Cubic YScIr4 from first principles

This crystal was derived from LaScIr4 (F-43m; itself made from ScIr2 by substitution) by replacing La by Y.

VASP relaxed the cell in PBEsol, with PBE PAW potentials (Sc_sv, Y_sv, Ir), a 500 eV cutoff, Gaussian smearing of 0.1 eV. A copy was also relaxed with the machine-learned potential PET-OMat-S.

Computing times, on virtual CPUs of a shared server
Method | k-points | One run
PBEsol (VASP) | 9×9×9 | 54 s on 2 CPUs
PET-OMat-S | n/a | 1.1 s on 1 CPU
One run is the wall time to compute the 6-atom cell from scratch, at fixed geometry with those k-points, plus any analysis of its bands, orbitals and charges, which differs between methods.

The density of states is a broadened average over interpolated bands, and can be 20% or more from the value at the Fermi level itself.

Property | Method and value
Formation energy (eV/atom) | PBEsol gives −0.755, PET-OMat-S gives −0.777
Volume per atom (Å³) | PBEsol gives 16.99, PET-OMat-S gives 17.54
Bulk modulus (GPa) | PET-OMat-S gives 202
Density of states at E_F (states/eV per atom) | PBEsol gives 0.64

It has no band gap in PBEsol, and the states at the Fermi level are mainly Ir d.

At 0 K, PET-OMat-S finds no imaginary vibration in a supercell of 48 atoms.

The crystal is cubic (F-43m). Its primitive cell in POSCAR format:
YScIr4
1.0
0 3.7075 3.7075
3.7075 0 3.7075
3.7075 3.7075 0
Sc Y Ir
1 1 4
Direct
0 0 0
0.75 0.75 0.75
0.8757 0.3748 0.3748
0.3748 0.3748 0.3748
0.3748 0.3748 0.8757
0.3748 0.8757 0.3748